Relaxed structures: SnGe7

In SnGe7, one Sn atom in 4 was replaced by As, Sb or Bi. All runs used one cell of 32 atoms, in which the atoms and the lattice relaxed.

SnGe7 (Pmm2), relaxed in LDA (GPAW):
{"group": "Pmm2", "cell": {"a": 4.049, "b": 13.262, "c": 7.04}, "sites": [["Ge", "2g", 0, 0.0925, 0.171], ["Ge", "2g", 0, 0.1557, 0.5007], ["Ge", "2g", 0, 0.3406, 0.4992], ["Ge", "2g", 0, 0.4085, 0.8171], ["Ge", "2h", 0.5, 0.0933, 0.6636], ["Ge", "2h", 0.5, 0.1462, 0], ["Ge", "2h", 0.5, 0.4071, 0.3473], ["Sn", "2h", 0.5, 0.3413, 0.0011]]}

As substituting for Sn in SnGe7 (Pmm2), 1 in 4, relaxed in LDA (GPAW):
32
Lattice="-8.0901 0 0 4.0451 -0.002 7.0318 0 13.1891 -0.0039" pbc="T T T"
Ge -4.045 1.9 0.01
Ge 0 2.035 0.006
Sn -4.045 8.683 0.006
Ge -4.045 11.278 0.002
Ge 0 11.252 -0.003
Ge -6.097 5.348 1.252
Ge -1.993 5.348 1.252
Ge -6.082 7.792 1.271
Ge -2.008 7.792 1.271
Ge 0 11.964 2.348
Ge -4.045 1.226 2.377
Ge 0 1.26 2.367
Ge -4.045 11.944 2.367
Ge -2.023 2.048 3.518
Ge 2.023 2.048 3.518
Ge -1.993 4.478 3.526
Ge 1.993 4.478 3.526
Ge -2.018 8.677 3.515
Ge 2.018 8.677 3.515
Ge -6.068 11.135 3.509
Ge -2.022 11.135 3.509
Ge -4.045 5.333 4.607
Ge 0 5.386 4.586
Ge -4.045 7.813 4.591
Ge 0 7.843 4.599
Ge -2.029 1.25 5.836
Ge 2.029 1.25 5.836
Ge -2.035 11.974 5.833
Ge 2.035 11.974 5.833
As -4.045 4.536 7.025
Sn 0 4.465 6.989
Sn -4.045 8.677 7.017

Sb substituting for Sn in SnGe7 (Pmm2), 1 in 4, relaxed in LDA (GPAW):
32
Lattice="-8.1306 0 0 4.0653 -0.0006 7.0599 0 13.2502 -0.0012" pbc="T T T"
Ge -4.065 1.91 0.009
Ge 0 1.914 0.005
Ge -4.065 11.328 0.002
Ge 0 11.301 0.002
Ge -6.044 5.424 1.304
Ge -2.086 5.424 1.304
Ge -6.099 7.865 1.283
Ge -2.032 7.865 1.283
Ge -4.065 1.23 2.383
Ge 0 1.238 2.395
Ge -4.065 11.999 2.378
Ge 0 12.002 2.372
Ge -6.094 2.058 3.527
Ge -2.036 2.058 3.527
Ge -2.005 4.5 3.544
Ge 2.005 4.5 3.544
Ge -2.028 8.73 3.535
Ge 2.028 8.73 3.535
Ge -6.098 11.185 3.527
Ge -2.033 11.185 3.527
Ge -4.065 5.398 4.545
Ge 0 5.416 4.604
Ge -4.065 7.879 4.602
Ge 0 7.884 4.614
Ge -2.024 1.228 5.848
Ge 2.024 1.228 5.848
Ge -2.039 12.015 5.856
Ge 2.039 12.015 5.856
Sn 0 4.486 7.016
Sn -4.065 8.711 7.05
Sb -4.065 4.552 7.057
Sn 0 8.737 7.058

Bi substituting for Sn in SnGe7 (Pmm2), 1 in 4, relaxed in LDA (GPAW):
32
Lattice="-8.1445 0 0 4.0722 -0.0008 7.0724 0 13.287 -0.0015" pbc="T T T"
Ge -4.072 1.922 0.01
Ge 0 1.862 0.007
Ge 0 11.323 0.001
Ge -4.072 11.351 0.002
Ge -6.011 5.463 1.337
Ge -2.133 5.463 1.337
Ge -6.097 7.898 1.291
Ge -2.048 7.898 1.291
Ge -4.072 1.229 2.384
Ge 0 1.23 2.403
Ge -4.072 12.031 2.382
Ge 0 12.029 2.376
Ge -6.103 2.06 3.533
Ge -2.042 2.06 3.533
Ge -2.031 8.765 3.542
Ge 2.031 8.765 3.542
Ge -2.035 11.217 3.534
Ge 2.035 11.217 3.534
Ge -2.01 4.509 3.551
Ge 2.01 4.509 3.551
Ge -4.072 5.445 4.491
Ge 0 5.429 4.613
Ge -4.072 7.918 4.602
Ge 0 7.906 4.616
Ge -2.023 1.219 5.859
Ge 2.023 1.219 5.859
Ge -2.039 12.041 5.867
Ge 2.039 12.041 5.867
Sn 0 4.504 7.032
Bi -4.072 4.567 7.06
Sn -4.072 8.726 7.067
Sn 0 8.762 7.061
